Relaxed structures: CuAl2S4

One point defect at a time was put into a sheet of CuAl2S4: Al vacancy (4-fold site); S vacancy (next to 3 Cu); Cu vacancy. The perfect cell has 28 atoms. Its lattice was held, and the atoms relaxed.

A sheet of CuAl2S4, relaxed in PBEsol (GPAW):
28
Lattice="7.0865 0 0 -3.5432 6.1371 0 0 0 22.0157" pbc="T T F"
S 0 2.046 6.433
S 3.543 2.046 6.433
S -1.772 5.114 6.433
S 1.772 5.114 6.433
Al 0 0 7.459
Al 3.543 0 7.459
Al -1.772 3.069 7.459
Al 1.772 3.069 7.459
S 0 0 9.656
S 3.543 0 9.656
S -1.772 3.069 9.656
S 1.772 3.069 9.656
Al 0 2.046 11.115
Al 3.543 2.046 11.115
Al -1.772 5.114 11.115
Al 1.772 5.114 11.115
S 1.772 1.023 12.271
S 5.315 1.023 12.271
S 0 4.091 12.271
S 3.543 4.091 12.271
Cu 1.772 1.023 14.746
Cu 5.315 1.023 14.746
Cu 0 4.091 14.746
Cu 3.543 4.091 14.746
S 0 2.046 15.541
S 3.543 2.046 15.541
S -1.772 5.114 15.541
S 1.772 5.114 15.541

A neutral Al vacancy (4-fold site) in a sheet of CuAl2S4, 28-atom cell, relaxed in PBEsol (GPAW):
27
Lattice="7.0865 0 0 -3.5432 6.1371 0 0 0 22.0157" pbc="T T F"
S 3.543 2.046 6.6
S 0 1.902 6.711
S -1.896 5.186 6.711
S 1.896 5.186 6.711
Al -1.706 3.106 7.431
Al 1.706 3.106 7.431
Al 0 6.062 7.431
S 0 0 9.769
S 3.543 0.008 9.764
S 1.779 3.064 9.764
S 5.308 3.064 9.764
Al 0 2.007 11.034
Al -1.805 5.134 11.034
Al 1.805 5.134 11.034
Al 3.543 2.046 11.087
S 1.771 1.022 12.34
S 5.316 1.022 12.34
S 0 4.091 12.274
S 3.543 4.092 12.34
Cu 0 4.091 14.526
Cu 1.759 1.016 14.597
Cu 5.327 1.016 14.597
Cu 3.543 4.106 14.597
S 3.543 2.046 15.357
S 0 2.061 15.393
S -1.758 5.106 15.393
S 1.758 5.106 15.393

A neutral S vacancy (next to 3 Cu) in a sheet of CuAl2S4, 28-atom cell, relaxed in PBEsol (GPAW):
27
Lattice="7.0865 0 0 -3.5432 6.1371 0 0 0 22.0157" pbc="T T F"
S 0 2.046 6.468
S 3.543 2.041 6.468
S -1.768 5.116 6.468
S 1.768 5.116 6.468
Al 3.543 0 7.491
Al 1.773 3.07 7.479
Al 5.313 3.07 7.479
Al 3.543 6.135 7.479
S 3.543 0 9.696
S 1.773 3.069 9.685
S 5.313 3.069 9.685
S 3.543 6.135 9.685
Al 0 2.046 11.102
Al 3.543 2.054 11.118
Al -1.779 5.11 11.118
Al 1.779 5.11 11.118
S 1.765 1.027 12.288
S 5.322 1.027 12.288
S 0 4.084 12.288
S 3.543 4.091 12.298
Cu 2.217 0.766 14.516
Cu 4.869 0.766 14.516
Cu 0 4.606 14.516
Cu 3.543 4.091 14.71
S 3.543 2.096 15.629
S -1.815 5.089 15.629
S 1.815 5.089 15.629

A neutral Cu vacancy in a sheet of CuAl2S4, 28-atom cell, relaxed in PBEsol (GPAW) (doubtful: a reported test of magnetic order or of stability may not show what is said of it):
27
Lattice="7.0865 0 0 -3.5432 6.1371 0 0 0 22.0157" pbc="T T F"
S 0.061 2.011 6.434
S 3.618 2.006 6.438
S -1.7 5.069 6.438
S 1.84 5.075 6.423
Al 1.84 3.031 7.435
Al -3.476 6.097 7.435
Al 0.073 6.095 7.441
Al -1.705 3.03 7.474
S 1.835 3.032 9.64
S -3.482 6.096 9.64
S 0.064 6.097 9.647
S -1.704 3.027 9.678
Al 1.833 5.075 11.049
Al 0.105 1.982 11.086
Al 3.577 1.995 11.089
Al -1.714 5.107 11.089
S 5.381 0.984 12.243
S 0.063 4.049 12.243
S 3.595 4.059 12.233
S 1.842 0.979 12.291
Cu 5.133 0.569 14.423
Cu 0.283 4.453 14.429
Cu 3.376 4.177 14.482
S 3.829 2.066 15.481
S -1.659 4.816 15.503
S 1.87 5.042 15.781
S 5.137 3.136 16.624
